Cubic Zn6SnO8 from first principles

This crystal was derived from Ni6MnO8 (Fm-3m) by replacing Ni by Zn, then replacing Mn by Sn.

Method
The geometry is from LDA (420 eV cutoff) under symmetry constraints. Values from the machine-learned potential SevenNet-l3i5 and r2SCAN follow a separate relaxation.

Computing times, on virtual CPUs of a shared Intel Xeon (Granite Rapids) server
Method | k-points | One run
LDA | 5×5×5 | 32 s on 1 CPU
r2SCAN | 5×5×5 | 19 s on 1 CPU
SevenNet-l3i5 | n/a | 1.6 s on 1 CPU
One run is the wall time to compute the 15-atom cell from scratch, at fixed geometry with those k-points, plus any analysis of its bands, orbitals and charges, which differs between methods.

Structure
data_Zn6SnO8
_symmetry_space_group_name_H-M 'Fm-3m'
_symmetry_Int_Tables_number 225
_cell_length_a 8.501
_cell_length_b 8.501
_cell_length_c 8.501
_cell_angle_alpha 90
_cell_angle_beta 90
_cell_angle_gamma 90
loop_
_atom_site_label
_atom_site_fract_x
_atom_site_fract_y
_atom_site_fract_z
O1 0 0 0.2397
O2 0.25 0.25 0.25
Sn1 0 0 0
Zn1 0 0.25 0.25

Zn has 6 O at 2.13 Å; Sn has 6 O at 2.04 Å.

Properties
Band gap (eV): LDA gives 1.22, r2SCAN gives 1.74
Formation energy (eV/atom): LDA gives −1.593, r2SCAN gives −1.542
Volume per atom (Å³): LDA gives 10.24, SevenNet-l3i5 gives 11.19, r2SCAN gives 10.64
Bulk modulus (GPa): LDA gives 169, SevenNet-l3i5 gives 139, r2SCAN gives 159
Harmonic-mean electron mass (m_e): LDA gives 0.217, r2SCAN gives 0.231
Harmonic-mean hole mass (m_e): LDA gives 0.80, r2SCAN gives 0.84
Shear modulus (GPa): LDA gives 65, SevenNet-l3i5 gives 49, r2SCAN gives 63
Debye temperature from elasticity (K): LDA gives 472, SevenNet-l3i5 gives 416, r2SCAN gives 469

In LDA the gap is direct; the valence edge is mainly O p and Zn d; the conduction edge is mainly Zn s and O s.

Stability
At 0 K, LDA finds no imaginary vibration at the zone centre.